Relaxed structures: CoNi2Cu3Al6

One point defect at a time was put into CoNi2Cu3Al6: Al vacancy (14-fold site); Al-on-Cu antisite (next to 8 Al, 3 Cu and 3 Ni); Ni-on-Cu antisite (next to 8 Al, 3 Cu and 3 Ni). The perfect cell has 24 atoms. Its lattice was held, and the atoms relaxed.

CoNi2Cu3Al6 (Cmmm), spin-polarized, relaxed in r2SCAN:
{"group": "Cmmm", "cell": {"a": 5.779, "b": 17.356, "c": 2.927}, "sites": [["Al", "4f", 0.25, 0.25, 0.5], ["Al", "8q", 0.2371, 0.4169, 0.5], ["Co", "2b", 0, 0.5, 0], ["Cu", "2a", 0, 0, 0], ["Cu", "4i", 0, 0.1646, 0], ["Ni", "4i", 0, 0.3319, 0]]}

CoNi2Cu3Al6 (Cmmm), spin-polarized, relaxed in PBEsol:
{"group": "Cmmm", "cell": {"a": 5.83, "b": 17.248, "c": 2.906}, "sites": [["Al", "4f", 0.25, 0.25, 0.5], ["Al", "8q", 0.2358, 0.4175, 0.5], ["Co", "2b", 0, 0.5, 0], ["Cu", "2a", 0, 0, 0], ["Cu", "4i", 0, 0.1638, 0], ["Ni", "4i", 0, 0.3319, 0]]}

CoNi2Cu3Al6 (Cmmm), spin-polarized, relaxed in r2SCAN+rVV10:
{"group": "Cmmm", "cell": {"a": 5.765, "b": 17.318, "c": 2.921}, "sites": [["Al", "4f", 0.25, 0.25, 0.5], ["Al", "8q", 0.2373, 0.417, 0.5], ["Co", "2b", 0, 0.5, 0], ["Cu", "2a", 0, 0, 0], ["Cu", "4i", 0, 0.1646, 0], ["Ni", "4i", 0, 0.3319, 0]]}

A neutral Al vacancy (14-fold site) in CoNi2Cu3Al6 (Cmmm), 24-atom cell, spin-polarized, relaxed in r2SCAN:
23
Lattice="0 0 -5.8548 -5.7787 0 0 -2.8894 8.6782 0" pbc="T T T"
Cu -2.815 5.942 -5.72
Cu -8.629 8.58 -5.74
Al -4.256 1.425 -4.391
Al -1.515 1.434 -4.391
Al -1.443 4.331 -4.391
Al -4.322 4.36 -4.391
Al -4.576 7.213 -4.391
Cu -2.815 5.942 -3.062
Cu -8.629 8.58 -3.042
Co -2.89 0.01 -2.91
Cu -5.775 2.888 -2.889
Ni -2.903 2.9 -2.903
Ni -5.804 5.723 -2.903
Al -4.294 1.396 -1.464
Al -1.502 1.395 -1.464
Al -4.296 4.403 -1.464
Al -1.5 4.381 -1.464
Al -7.145 7.241 -1.464
Al -4.397 7.228 -1.464
Co -2.89 0.01 -0.017
Cu -5.775 2.888 -0.039
Ni -2.903 2.9 -0.025
Ni -5.804 5.723 -0.025

A neutral Al vacancy (14-fold site) in CoNi2Cu3Al6 (Cmmm), 24-atom cell, spin-polarized, relaxed in PBEsol:
23
Lattice="0 0 -5.8118 -5.8304 0 0 -2.9152 8.6242 0" pbc="T T T"
Cu -2.822 5.929 -5.664
Cu -8.695 8.519 -5.682
Al -4.283 1.397 -4.359
Al -1.536 1.416 -4.359
Al -4.358 4.34 -4.359
Al -1.461 4.301 -4.359
Al -4.629 7.176 -4.359
Cu -2.822 5.929 -3.054
Cu -8.695 8.519 -3.036
Co -2.918 0.013 -2.876
Cu -5.822 2.86 -2.874
Ni -2.938 2.871 -2.881
Ni -5.874 5.695 -2.885
Al -4.333 1.383 -1.453
Al -1.513 1.376 -1.453
Al -1.522 4.347 -1.453
Al -4.334 4.386 -1.453
Al -7.205 7.205 -1.453
Al -4.433 7.188 -1.453
Co -2.918 0.013 -0.03
Cu -5.822 2.86 -0.032
Ni -2.938 2.871 -0.025
Ni -5.874 5.695 -0.021

A neutral Al vacancy (14-fold site) in CoNi2Cu3Al6 (Cmmm), 24-atom cell, spin-polarized, relaxed in r2SCAN+rVV10:
23
Lattice="0 0 -5.8422 -5.7653 0 0 -2.8826 8.6589 0" pbc="T T T"
Cu -2.806 5.93 -5.705
Cu -8.607 8.558 -5.725
Al -4.248 1.423 -4.382
Al -1.51 1.43 -4.382
Al -1.44 4.32 -4.382
Al -4.312 4.35 -4.382
Al -4.564 7.198 -4.382
Cu -2.806 5.93 -3.059
Cu -8.607 8.558 -3.039
Co -2.886 0.008 -2.905
Cu -5.762 2.883 -2.882
Ni -2.896 2.892 -2.896
Ni -5.793 5.714 -2.899
Al -4.287 1.392 -1.461
Al -1.497 1.389 -1.461
Al -4.286 4.396 -1.461
Al -1.497 4.372 -1.461
Al -7.13 7.225 -1.461
Al -4.384 7.212 -1.461
Co -2.886 0.008 -0.016
Cu -5.762 2.883 -0.039
Ni -2.896 2.892 -0.025
Ni -5.793 5.714 -0.022

A neutral Al-on-Cu antisite (next to 8 Al, 3 Cu and 3 Ni) in CoNi2Cu3Al6 (Cmmm), 24-atom cell, spin-polarized, relaxed in r2SCAN:
24
Lattice="0 0 -5.8548 -5.7787 0 0 -2.8894 8.6782 0" pbc="T T T"
Al -4.239 1.393 -4.354
Al -1.54 1.393 -4.354
Al -7.14 7.235 -4.416
Al -4.417 7.235 -4.416
Al -4.281 4.388 -4.332
Al -1.498 4.388 -4.332
Cu -5.779 2.865 -2.927
Ni -2.889 2.886 -2.927
Ni -5.779 5.784 -2.927
Cu -2.889 5.93 -2.927
Co -5.779 8.637 -2.927
Cu -2.889 8.64 -2.927
Al -4.239 1.393 -1.501
Al -1.54 1.393 -1.501
Al -4.281 4.388 -1.523
Al -1.498 4.388 -1.523
Al -7.14 7.235 -1.439
Al -4.417 7.235 -1.439
Cu -5.779 0.041 0
Co -2.889 0.001 0
Al -5.779 2.902 0
Ni -2.889 2.906 0
Ni -5.779 5.648 0
Cu -2.889 5.833 0

A neutral Al-on-Cu antisite (next to 8 Al, 3 Cu and 3 Ni) in CoNi2Cu3Al6 (Cmmm), 24-atom cell, spin-polarized, relaxed in PBEsol:
24
Lattice="0 0 -5.8118 -5.8304 0 0 -2.9152 8.6242 0" pbc="T T T"
Al -7.194 7.196 -4.386
Al -4.467 7.196 -4.386
Al -4.269 1.377 -4.323
Al -1.562 1.377 -4.323
Al -4.311 4.362 -4.302
Al -1.519 4.362 -4.302
Cu -5.83 2.838 -2.906
Ni -2.915 2.874 -2.906
Ni -5.83 5.739 -2.906
Cu -2.915 5.911 -2.906
Co -5.83 8.578 -2.906
Cu -2.915 8.586 -2.906
Al -4.269 1.377 -1.489
Al -1.562 1.377 -1.489
Al -4.311 4.362 -1.51
Al -1.519 4.362 -1.51
Al -7.194 7.196 -1.426
Al -4.467 7.196 -1.426
Cu -5.83 0.038 0
Co -2.915 0.004 0
Al -5.83 2.879 0
Ni -2.915 2.896 0
Ni -5.83 5.59 0
Cu -2.915 5.818 0

A neutral Al-on-Cu antisite (next to 8 Al, 3 Cu and 3 Ni) in CoNi2Cu3Al6 (Cmmm), 24-atom cell, spin-polarized, relaxed in r2SCAN+rVV10:
24
Lattice="0 0 -5.8422 -5.7653 0 0 -2.8826 8.6589 0" pbc="T T T"
Al -7.125 7.219 -4.406
Al -4.406 7.219 -4.406
Al -4.23 1.39 -4.344
Al -1.535 1.39 -4.344
Al -4.271 4.378 -4.323
Al -1.494 4.378 -4.323
Cu -5.765 2.859 -2.921
Ni -2.883 2.879 -2.921
Ni -5.765 5.771 -2.921
Cu -2.883 5.916 -2.921
Co -5.765 8.618 -2.921
Cu -2.883 8.62 -2.921
Al -4.23 1.39 -1.498
Al -1.535 1.39 -1.498
Al -4.271 4.378 -1.519
Al -1.494 4.378 -1.519
Al -7.125 7.219 -1.436
Al -4.406 7.219 -1.436
Cu -5.765 0.04 0
Co -2.883 0 0
Al -5.765 2.895 0
Ni -2.883 2.899 0
Ni -5.765 5.639 0
Cu -2.883 5.82 0

A neutral Ni-on-Cu antisite (next to 8 Al, 3 Cu and 3 Ni) in CoNi2Cu3Al6 (Cmmm), 24-atom cell, spin-polarized, relaxed in r2SCAN:
24
Lattice="0 0 -5.8548 -5.7787 0 0 -2.8894 8.6782 0" pbc="T T T"
Al -4.272 1.462 -4.411
Al -1.507 1.462 -4.411
Al -7.202 4.319 -4.409
Al -4.355 4.319 -4.409
Al -7.153 7.236 -4.384
Al -4.405 7.236 -4.384
Cu -5.779 0.006 -2.927
Co -2.889 0.024 -2.927
Cu -5.779 2.851 -2.927
Ni -2.889 2.925 -2.927
Ni -5.779 5.762 -2.927
Cu -2.889 5.781 -2.927
Al -7.153 7.236 -1.47
Al -4.405 7.236 -1.47
Al -4.272 1.462 -1.443
Al -1.507 1.462 -1.443
Al -7.202 4.319 -1.446
Al -4.355 4.319 -1.446
Cu 0 0 0
Ni -5.779 2.858 0
Ni -2.889 2.926 0
Ni -5.779 5.769 0
Cu -2.889 5.812 0
Co -5.779 8.675 0

A neutral Ni-on-Cu antisite (next to 8 Al, 3 Cu and 3 Ni) in CoNi2Cu3Al6 (Cmmm), 24-atom cell, spin-polarized, relaxed in PBEsol:
24
Lattice="0 0 -5.8118 -5.8304 0 0 -2.9152 8.6242 0" pbc="T T T"
Al -4.303 1.441 -4.378
Al -1.527 1.441 -4.378
Al -7.265 4.294 -4.378
Al -4.396 4.294 -4.378
Al -7.209 7.203 -4.353
Al -4.452 7.203 -4.353
Cu -5.83 0.002 -2.906
Co -2.915 0.027 -2.906
Cu -5.83 2.82 -2.906
Ni -2.915 2.905 -2.906
Ni -5.83 5.73 -2.906
Cu -2.915 5.756 -2.906
Al -7.209 7.203 -1.459
Al -4.452 7.203 -1.459
Al -4.303 1.441 -1.434
Al -1.527 1.441 -1.434
Al -7.265 4.294 -1.434
Al -4.396 4.294 -1.434
Co -2.915 0 0
Cu 0 -0.001 0
Ni -5.83 2.819 0
Ni -2.915 2.905 0
Ni -5.83 5.737 0
Cu -2.915 5.792 0

A neutral Ni-on-Cu antisite (next to 8 Al, 3 Cu and 3 Ni) in CoNi2Cu3Al6 (Cmmm), 24-atom cell, spin-polarized, relaxed in r2SCAN+rVV10:
24
Lattice="0 0 -5.8422 -5.7653 0 0 -2.8826 8.6589 0" pbc="T T T"
Al -4.263 1.458 -4.401
Al -1.502 1.458 -4.401
Al -7.186 4.31 -4.399
Al -4.345 4.31 -4.399
Al -7.138 7.22 -4.375
Al -4.393 7.22 -4.375
Cu -5.765 0.006 -2.921
Co -2.883 0.023 -2.921
Cu -5.765 2.846 -2.921
Ni -2.883 2.917 -2.921
Ni -5.765 5.751 -2.921
Cu -2.883 5.768 -2.921
Al -7.138 7.22 -1.467
Al -4.393 7.22 -1.467
Al -4.263 1.458 -1.441
Al -1.502 1.458 -1.441
Al -7.186 4.31 -1.443
Al -4.345 4.31 -1.443
Cu 0 0.001 0
Ni -5.765 2.852 0
Ni -2.883 2.918 0
Ni -5.765 5.757 0
Cu -2.883 5.799 0
Co -5.765 8.656 0
